TiMn2O6 (P-31m)

The starting structure is a calculated one from the Open Quantum Materials Database.

r2SCAN: meta-GGA DFT (our DFT code), gave the structure
HSE06: hybrid DFT (our DFT code), at the r2SCAN geometry
PBEsol: plane-wave DFT (our DFT code), relaxed for itself
PBEsol+SOC: plane-wave DFT (VASP), at the r2SCAN geometry

Computing times, on virtual CPUs of a shared AMD EPYC server
Method | k-points | One run
r2SCAN (our DFT code) | 7×7×6 | 46 s on 1 CPU
r2SCAN (VASP) | 7×7×6 | not given
PBEsol (our DFT code) | 7×7×6 | 30 s on 1 CPU
PBEsol+SOC (VASP) | 7×7×6 | not given
r2SCAN+rVV10 (our DFT code) | 7×7×6 | 43 s on 2 CPUs
HSE06 (our DFT code) | 4×4×4 | 87 s on 1 CPU
HSE06 (VASP) | 4×4×4 | not given
PBEsol+DMFT (w2dynamics) | 8×8×8 | not given
One run is the wall time to compute the 9-atom cell from scratch, at fixed geometry with those k-points, plus any analysis of its bands, orbitals and charges, which differs between methods. DMFT's k-points and times are for primitive cells, which can have fewer atoms, and one run covers its bands and all the iterations of its loop.

The formation energy's elemental references include antiferromagnetic fcc Mn. Bulk TiMn2O6 was computed with parallel spins. At its relaxed geometry under PBEsol, the lower of two antiparallel starts ends about 55 meV per magnetic atom lower, so the moment, gap and stability given are not the ground state's.

The crystal is trigonal (P-31m). Its primitive cell in fractional coordinates:
a, b, c = 4.782, 4.782, 4.3 Å; α, β, γ = 90°, 90°, 120°
O 0.3402 0 0.2381
O 0.6598 0 0.7619
O 0 0.3402 0.2381
O 0 0.6598 0.7619
O 0.6598 0.6598 0.2381
O 0.3402 0.3402 0.7619
Ti 0 0 0.5
Mn 0.3333 0.6667 0
Mn 0.6667 0.3333 0

Ti has 6 O at 1.98 Å; Mn has 6 O at 1.88 Å.

Property | Method and value
Band gap (eV) | r2SCAN gives 1.48, HSE06 gives 2.62, PBEsol gives 0.83, PBEsol+SOC gives 0.82
Formation energy (eV/atom) | r2SCAN gives −2.426, PBEsol gives −2.178
Spin moment per atom (μB) | r2SCAN gives 0.67, HSE06 gives 0.67, PBEsol gives 0.67, PBEsol+SOC gives 0.67
Volume per atom (Å³) | r2SCAN gives 9.46, PBEsol gives 9.37
Bulk modulus (GPa) | PBEsol gives 243
Harmonic-mean electron mass (m_e) | r2SCAN gives 0.894

In r2SCAN the valence edge is mainly O p and Mn d; the conduction edge is mainly Ti d and Mn d. Dynamical mean-field theory (PBEsol+DMFT in w2dynamics; U = 6.8 eV and J = 0.76 eV on Mn d; a static U of 8 eV on O p) describes the paramagnet at 600 K. Such results depend on U and J, and a gap is typically 0.6 eV off. The paramagnet is an insulator, whose states are 54% Mn d just below the gap and 63% just above. It has a gap of about 2.0 eV and unscreened d moments of up to 2.9 μB.

At 0 K, PBEsol finds no imaginary vibration at the zone centre.